Relaxed structures: Ta3Nb4N7

The amount of B in Ta3Nb4N7 was varied, by putting it in place of one N atom (site 4 of 4) in cells of 28 and 14 atoms. In each cell the atoms and the lattice relaxed.

Ta3Nb4N7 (I4/mmm), relaxed in r2SCAN:
{"group": "I4/mmm", "cell": {"a": 3.094, "c": 31.331}, "sites": [["N", "2b", 0, 0, 0.5], ["N", "4e", 0, 0, 0.0669], ["N", "4e", 0, 0, 0.2082], ["N", "4e", 0, 0, 0.3534], ["Nb", "4e", 0, 0, 0.2805], ["Nb", "4e", 0, 0, 0.4253], ["Ta", "2a", 0, 0, 0], ["Ta", "4e", 0, 0, 0.1378]]}

Ta3Nb4N7 (I4/mmm), relaxed in PBEsol:
{"group": "I4/mmm", "cell": {"a": 3.083, "c": 30.953}, "sites": [["N", "2b", 0, 0, 0.5], ["N", "4e", 0, 0, 0.0683], ["N", "4e", 0, 0, 0.209], ["N", "4e", 0, 0, 0.354], ["Nb", "4e", 0, 0, 0.2812], ["Nb", "4e", 0, 0, 0.4265], ["Ta", "2a", 0, 0, 0], ["Ta", "4e", 0, 0, 0.1385]]}

Ta3Nb4N7 (I4/mmm), relaxed in r2SCAN+SOC:
{"group": "I4/mmm", "cell": {"a": 3.093, "c": 31.351}, "sites": [["N", "2b", 0, 0, 0.5], ["N", "4e", 0, 0, 0.0669], ["N", "4e", 0, 0, 0.2081], ["N", "4e", 0, 0, 0.3533], ["Nb", "4e", 0, 0, 0.2805], ["Nb", "4e", 0, 0, 0.4252], ["Ta", "2a", 0, 0, 0], ["Ta", "4e", 0, 0, 0.1379]]}

Ta3Nb4N7 (I4/mmm), relaxed in HSE06:
{"group": "I4/mmm", "cell": {"a": 3.082, "c": 31.073}, "sites": [["N", "2b", 0, 0, 0.5], ["N", "4e", 0, 0, 0.0674], ["N", "4e", 0, 0, 0.2085], ["N", "4e", 0, 0, 0.3537], ["Nb", "4e", 0, 0, 0.2806], ["Nb", "4e", 0, 0, 0.4259], ["Ta", "2a", 0, 0, 0], ["Ta", "4e", 0, 0, 0.1378]]}

B substituting for N (site 4 of 4) in Ta3Nb4N7 (I4/mmm), 7.14% B, relaxed in r2SCAN:
28
Lattice="-3.0922 3.0922 0 -3.0983 -3.0983 0 1.5492 1.5492 15.7921" pbc="T T T"
N -1.549 -1.549 0.146
N -1.546 1.546 0.132
N -3.095 -0.003 2.102
N 0 0 2.081
Nb -1.549 -1.549 2.416
Nb -1.546 1.546 2.397
Ta -3.095 -0.003 4.364
Ta 0 0 4.365
N -1.546 1.546 4.628
N -1.549 -1.549 4.698
N -3.095 -0.003 6.669
N 0 0 6.656
Nb -1.546 1.546 6.869
Nb -1.549 -1.549 6.966
Nb -3.095 -0.003 8.978
Nb 0 0 8.976
B -1.546 1.546 9.041
N -1.549 -1.549 9.132
Ta -1.549 -1.549 11.227
Ta -1.546 1.546 11.184
N -3.095 -0.003 11.325
N 0 0 11.322
N -1.549 -1.549 13.372
N -1.546 1.546 13.409
Nb -3.095 -0.003 13.678
Nb 0 0 13.678
Ta -1.549 -1.549 15.631
Ta -1.546 1.546 15.643

B substituting for N (site 4 of 4) in Ta3Nb4N7 (I4/mmm), 7.14% B, relaxed in PBEsol:
28
Lattice="-3.0819 3.0819 0 -3.0935 -3.0935 0 1.5468 1.5468 15.5705" pbc="T T T"
N -1.547 -1.547 0.119
N -1.541 1.541 0.098
N -3.088 -0.006 2.101
N 0 0 2.077
Nb -1.541 1.541 2.333
Nb -1.547 -1.547 2.361
Ta -3.088 -0.006 4.328
Ta 0 0 4.322
N -1.541 1.541 4.522
N -1.547 -1.547 4.602
N -3.088 -0.006 6.584
N 0 0 6.576
Nb -1.541 1.541 6.741
Nb -1.547 -1.547 6.841
Nb -3.088 -0.006 8.863
Nb 0 0 8.864
B -1.541 1.541 8.909
N -1.547 -1.547 8.988
Ta -1.547 -1.547 11.099
Ta -1.541 1.541 11.061
N -3.088 -0.006 11.158
N 0 0 11.16
N -1.547 -1.547 13.242
N -1.541 1.541 13.263
Nb -3.088 -0.006 13.446
Nb 0 0 13.45
Ta -1.547 -1.547 15.433
Ta -1.541 1.541 15.447

B substituting for N (site 4 of 4) in Ta3Nb4N7 (I4/mmm), 7.14% B, relaxed in r2SCAN+SOC:
28
Lattice="-3.0918 3.0918 0 -3.0977 -3.0977 0 1.5489 1.5489 15.7965" pbc="T T T"
N -1.549 -1.549 0.147
N -1.546 1.546 0.134
N -3.095 -0.003 2.101
N 0 0 2.08
Nb -1.549 -1.549 2.418
Nb -1.546 1.546 2.399
Ta -3.095 -0.003 4.365
Ta 0 0 4.365
N -1.546 1.546 4.63
N -1.549 -1.549 4.701
N -3.095 -0.003 6.669
N 0 0 6.657
Nb -1.546 1.546 6.872
Nb -1.549 -1.549 6.968
Nb -3.095 -0.003 8.982
Nb 0 0 8.979
B -1.546 1.546 9.044
N -1.549 -1.549 9.134
Ta -1.549 -1.549 11.228
Ta -1.546 1.546 11.186
N -3.095 -0.003 11.33
N 0 0 11.327
N -1.549 -1.549 13.373
N -1.546 1.546 13.41
Nb -3.095 -0.003 13.684
Nb 0 0 13.684
Ta -1.549 -1.549 15.636
Ta -1.546 1.546 15.648

B substituting for N (site 4 of 4) in Ta3Nb4N7 (I4/mmm), 7.14% B, relaxed in HSE06:
28
Lattice="-3.0778 3.0778 0 -3.0883 -3.0883 0 1.5441 1.5441 15.6719" pbc="T T T"
N -1.544 -1.544 0.132
N -1.539 1.539 0.119
N -3.083 -0.005 2.106
N 0 0 2.082
Nb -1.544 -1.544 2.392
Nb -1.539 1.539 2.369
Ta -3.083 -0.005 4.336
Ta 0 0 4.335
N -1.544 -1.544 4.649
N -1.539 1.539 4.577
N -3.083 -0.005 6.629
N 0 0 6.615
Nb -1.539 1.539 6.808
Nb -1.544 -1.544 6.912
Nb -3.083 -0.005 8.914
Nb 0 0 8.903
B -1.539 1.539 8.967
N -1.544 -1.544 9.059
Ta -1.544 -1.544 11.149
Ta -1.539 1.539 11.107
N -3.083 -0.005 11.238
N 0 0 11.231
N -1.544 -1.544 13.292
N -1.539 1.539 13.322
Nb -3.083 -0.005 13.563
Nb 0 0 13.559
Ta -1.544 -1.544 15.513
Ta -1.539 1.539 15.527

B substituting for N (site 4 of 4) in Ta3Nb4N7 (I4/mmm), 14.3% B, relaxed in r2SCAN:
14
Lattice="0 -3.1036 0 -3.1036 0 0 1.5518 -1.5518 -15.8492" pbc="T T T"
N 0 -3.104 -15.706
N -1.552 -1.552 -13.739
Nb 0 -3.104 -13.444
Ta -1.552 -1.552 -11.483
N 0 -3.104 -11.212
N -1.552 -1.552 -9.153
Nb 0 -3.104 -8.96
B 0 -3.104 -6.775
Nb -1.552 -1.552 -6.805
Ta 0 -3.104 -4.596
N -1.552 -1.552 -4.456
N 0 -3.104 -2.372
Nb -1.552 -1.552 -2.106
Ta 0 -3.104 -0.138

B substituting for N (site 4 of 4) in Ta3Nb4N7 (I4/mmm), 14.3% B, relaxed in PBEsol:
14
Lattice="0 -3.0922 0 -3.0922 0 0 1.5461 -1.5461 -15.6715" pbc="T T T"
N 0 -3.092 -15.552
N -1.546 -1.546 -13.565
Nb 0 -3.092 -13.312
Ta -1.546 -1.546 -11.328
N 0 -3.092 -11.112
N -1.546 -1.546 -9.041
Nb 0 -3.092 -8.882
B 0 -3.092 -6.701
Nb -1.546 -1.546 -6.73
Ta 0 -3.092 -4.52
N -1.546 -1.546 -4.414
N 0 -3.092 -2.313
Nb -1.546 -1.546 -2.114
Ta 0 -3.092 -0.117

B substituting for N (site 4 of 4) in Ta3Nb4N7 (I4/mmm), 14.3% B, relaxed in r2SCAN+SOC:
14
Lattice="0 -3.1028 0 -3.1028 0 0 1.5514 -1.5514 -15.8561" pbc="T T T"
N 0 -3.103 -15.711
N -1.551 -1.551 -13.747
Nb 0 -3.103 -13.448
Ta -1.551 -1.551 -11.489
N 0 -3.103 -11.214
N -1.551 -1.551 -9.157
Nb 0 -3.103 -8.963
B 0 -3.103 -6.777
Nb -1.551 -1.551 -6.807
Ta 0 -3.103 -4.6
N -1.551 -1.551 -4.457
N 0 -3.103 -2.376
Nb -1.551 -1.551 -2.106
Ta 0 -3.103 -0.14

B substituting for N (site 4 of 4) in Ta3Nb4N7 (I4/mmm), 14.3% B, relaxed in HSE06:
14
Lattice="0 -3.0907 0 -3.0907 0 0 1.5453 -1.5453 -15.7313" pbc="T T T"
N 0 -3.091 -15.602
N -1.545 -1.545 -13.623
Nb 0 -3.091 -13.353
Ta -1.545 -1.545 -11.392
N 0 -3.091 -11.139
N -1.545 -1.545 -9.076
Nb 0 -3.091 -8.902
Nb -1.545 -1.545 -6.757
B 0 -3.091 -6.728
Ta 0 -3.091 -4.548
N -1.545 -1.545 -4.426
N 0 -3.091 -2.337
Nb -1.545 -1.545 -2.105
Ta 0 -3.091 -0.132
